Relaxed structures: Ag4TeO4S

In Ag4TeO4S, one Ag atom in 16 (6-fold site) was replaced by Mn or Au. All runs used one cell of 40 atoms, in which the atoms and the lattice relaxed.

Mn substituting for Ag (6-fold site) in Ag4TeO4S (P213), 1 in 16, spin-polarized, relaxed in r2SCAN:
40
Lattice="8.7548 -0.0047 -0.0378 -0.0045 8.7559 -0.0258 -0.0385 -0.0259 8.7999" pbc="T T T"
O 1.844 4.723 -0.009
O 6.244 8.371 0.063
Ag 8.575 8.57 0.149
O 4.388 6.845 0.304
Ag 2.492 0.142 0.696
S 5.397 7.643 1.067
Te 7.277 2.845 1.577
Ag 8.619 5.264 1.869
O 6.225 6.781 1.915
O 4.664 8.666 1.869
O 3.903 4.158 2.364
O 2.269 2.359 2.509
Mn 0.563 1.208 2.652
Te 1.526 7.33 2.87
S 3.186 3.247 3.284
Ag 6.132 4.624 3.424
O 4.179 2.419 4.013
Ag 7.857 6.912 4.113
Ag 4.403 0.038 4.266
O 2.391 4.044 4.255
O 6.85 0.314 4.429
O -0.008 1.815 4.542
Ag -0.022 4.306 4.568
Ag 3.483 6.17 4.621
S 7.701 1.101 5.363
Ag 1.84 8.389 5.436
Te 5.947 5.908 5.899
O 6.93 2.103 6.091
Ag 4.723 3.46 6.169
O 8.424 0.191 6.281
O 0.339 4.341 6.912
O 1.887 6.238 6.893
Ag 4.282 7.912 6.887
Te 2.95 1.579 7.177
S 1.025 5.399 7.728
Ag 6.856 4.222 7.992
O 8.713 6.201 8.363
Ag 5.289 1.86 8.621
Ag 0.734 2.37 8.746
Ag 4.157 4.439 8.758

Mn substituting for Ag (6-fold site) in Ag4TeO4S (P213), 1 in 16, spin-polarized, relaxed in PBEsol:
40
Lattice="8.6493 0.0078 -0.0248 0.0079 8.6353 -0.0384 -0.0254 -0.0384 8.7286" pbc="T T T"
O 1.827 4.682 0.035
O 6.225 8.291 0.085
O 4.355 6.742 0.243
Ag 8.518 8.38 0.359
Ag 2.512 0.237 0.656
S 5.345 7.533 1.054
Te 7.162 2.754 1.584
Ag 8.524 5.135 1.864
O 6.159 6.657 1.909
O 4.582 8.544 1.863
O 3.921 4.119 2.339
O 2.259 2.331 2.473
Mn 0.587 1.183 2.63
Te 1.558 7.217 2.774
S 3.178 3.215 3.259
Ag 6.083 4.579 3.438
O 4.159 2.376 4.011
Ag 7.822 6.84 4.041
O 2.371 4.029 4.221
Ag 4.338 0.017 4.253
O 6.759 0.285 4.376
O 8.631 1.836 4.436
Ag 8.627 4.274 4.513
Ag 3.505 6.069 4.616
S 7.605 1.093 5.313
Ag 1.818 8.265 5.313
Te 5.953 5.874 5.886
O 6.813 2.08 6.05
Ag 4.685 3.478 6.111
O 8.364 0.202 6.229
O 1.879 6.162 6.827
Ag 4.202 7.83 6.836
O 0.37 4.216 6.851
Te 2.873 1.604 7.064
S 1.023 5.312 7.665
Ag 6.784 4.15 7.977
O 8.562 6.111 8.286
Ag 5.222 1.796 8.476
Ag 0.665 2.289 8.664
Ag 4.11 4.322 8.679

Mn substituting for Ag (6-fold site) in Ag4TeO4S (P213), 1 in 16, spin-polarized, relaxed in HSE06:
40
Lattice="8.9033 -0.0325 -0.0262 -0.0322 8.931 -0.005 -0.0267 -0.0048 8.9653" pbc="T T T"
Ag 4.291 4.543 -0.004
Ag 8.728 8.764 0.117
O 4.638 6.934 0.274
O 6.379 8.597 0.258
Ag 2.535 0.09 0.894
S 5.52 7.759 1.14
Te 7.507 3.028 1.46
Ag 8.712 5.497 1.909
O 6.341 6.911 2
O 4.665 8.664 1.951
O 4.004 4.067 2.428
O 2.263 2.402 2.604
Mn 0.521 1.329 2.767
Te 1.396 7.563 3.072
S 3.194 3.278 3.368
Ag 6.24 4.632 3.399
O 4.079 2.434 4.194
O 2.402 4.173 4.236
Ag 7.83 7.04 4.259
Ag 4.509 0.039 4.364
O 6.963 0.302 4.606
O 8.775 1.889 4.581
Ag -0.021 4.463 4.635
Ag 3.399 6.329 4.668
S 7.808 1.143 5.486
Ag 1.863 8.634 5.622
Te 5.868 5.865 5.885
O 7.017 2.115 6.218
Ag 4.693 3.402 6.346
O 8.603 0.294 6.387
O 0.25 4.651 6.996
O 1.939 6.397 7.013
Ag 4.349 7.914 7.029
Te 3.113 1.423 7.486
S 1.079 5.557 7.842
Ag 6.977 4.299 7.978
O 0.16 6.387 8.665
Ag 5.482 1.898 8.837
O 1.889 4.705 8.753
Ag 0.927 2.457 8.959

Au substituting for Ag (6-fold site) in Ag4TeO4S (P213), 1 in 16, relaxed in r2SCAN:
40
Lattice="8.7651 0.0735 -0.0427 0.0737 8.6767 0.0426 -0.0429 0.0429 8.7899" pbc="T T T"
Ag 4.376 4.458 0.07
O 6.351 8.352 0.137
Ag 0.887 2.572 0.29
O 4.51 6.804 0.355
Ag 2.569 0.274 0.84
S 5.528 7.589 1.12
Te 7.2 2.804 1.641
Ag 8.563 5.24 1.817
O 6.366 6.705 1.938
O 4.793 8.571 1.975
Au 0.085 0.706 2.373
O 2.54 2.5 2.363
O 4.124 4.355 2.458
Te 1.56 7.172 2.861
S 3.34 3.351 3.24
Ag 6.243 4.617 3.6
O 4.309 2.537 4.04
Ag 7.883 6.978 4.148
O 2.476 4.105 4.205
Ag 4.425 0.158 4.291
O 6.766 0.48 4.501
Ag 0.122 4.289 4.514
Ag 3.518 6.214 4.728
O 8.619 2.025 4.766
Ag 1.881 8.589 5.245
S 7.631 1.185 5.491
Te 5.986 5.964 6.01
O 8.399 0.13 6.235
Ag 4.627 3.555 6.23
O 6.819 1.986 6.417
O 0.376 4.473 6.884
O 1.936 6.352 6.867
Ag 4.194 7.926 6.972
Te 2.794 1.659 7.198
S 1.116 5.478 7.711
Ag 6.997 4.122 7.94
O 0.107 6.264 8.484
Ag 5.211 1.871 8.587
Ag 8.731 8.716 8.561
O 1.958 4.733 8.695

Au substituting for Ag (6-fold site) in Ag4TeO4S (P213), 1 in 16, relaxed in PBEsol:
40
Lattice="8.6661 0.0579 -0.0321 0.0581 8.5925 0.0392 -0.0324 0.0396 8.6859" pbc="T T T"
Ag 4.329 4.397 0.061
O 6.277 8.299 0.122
Ag 0.815 2.551 0.311
O 4.438 6.722 0.325
Ag 2.546 0.307 0.799
S 5.449 7.521 1.105
Te 7.069 2.722 1.666
Ag 8.423 5.131 1.794
O 6.291 6.642 1.932
O 4.69 8.502 1.958
O 2.484 2.456 2.349
Au 0.122 0.668 2.377
O 4.095 4.309 2.425
Te 1.588 7.044 2.786
S 3.3 3.307 3.22
Ag 6.158 4.59 3.599
O 4.274 2.485 4.024
Ag 7.836 6.9 4.072
O 2.444 4.078 4.193
Ag 4.379 0.128 4.264
O 6.699 0.43 4.428
Ag 0.103 4.262 4.442
O 8.56 1.99 4.676
Ag 3.525 6.135 4.689
Ag 1.845 8.458 5.142
S 7.563 1.158 5.42
Te 5.955 5.938 5.982
O 8.335 0.107 6.184
Ag 4.6 3.552 6.154
O 6.742 1.974 6.33
O 0.334 4.413 6.794
O 1.924 6.282 6.776
Ag 4.104 7.875 6.905
Te 2.722 1.671 7.075
S 1.097 5.412 7.625
Ag 6.915 4.053 7.9
O 0.096 6.213 8.412
Ag 5.114 1.836 8.454
Ag 8.655 8.632 8.483
O 1.941 4.647 8.607

Au substituting for Ag (6-fold site) in Ag4TeO4S (P213), 1 in 16, relaxed in HSE06:
40
Lattice="8.9222 0.0819 -0.04 0.082 8.8252 0.038 -0.0404 0.0384 8.9045" pbc="T T T"
Ag 4.438 4.538 0.067
Ag 1.016 2.595 0.22
O 4.734 6.889 0.313
O 6.472 8.552 0.29
Ag 2.605 0.235 0.961
S 5.645 7.692 1.172
Te 7.475 2.999 1.53
Ag 8.772 5.465 1.849
O 6.491 6.821 1.984
O 4.808 8.565 2.037
Au 0.067 0.86 2.396
O 2.59 2.548 2.367
O 4.263 4.3 2.458
Te 1.441 7.447 3.024
S 3.38 3.397 3.245
Ag 6.374 4.655 3.537
O 4.241 2.574 4.137
O 2.504 4.247 4.098
Ag 7.942 7.073 4.286
Ag 4.518 0.194 4.36
Ag 0.145 4.321 4.562
O 6.879 0.407 4.72
Ag 3.496 6.34 4.713
O 8.629 2.073 4.758
Ag 1.936 8.764 5.438
S 7.749 1.231 5.598
Te 5.966 5.942 5.964
Ag 4.664 3.515 6.313
O 8.614 0.3 6.379
O 6.937 2.049 6.499
O 0.337 4.665 6.937
O 1.984 6.447 6.925
Ag 4.334 7.951 7.058
Te 2.993 1.554 7.413
S 1.166 5.58 7.768
Ag 7.119 4.246 7.922
O 0.25 6.381 8.622
O 2.018 4.752 8.659
Ag 8.862 8.832 8.719
Ag 5.426 1.915 8.751
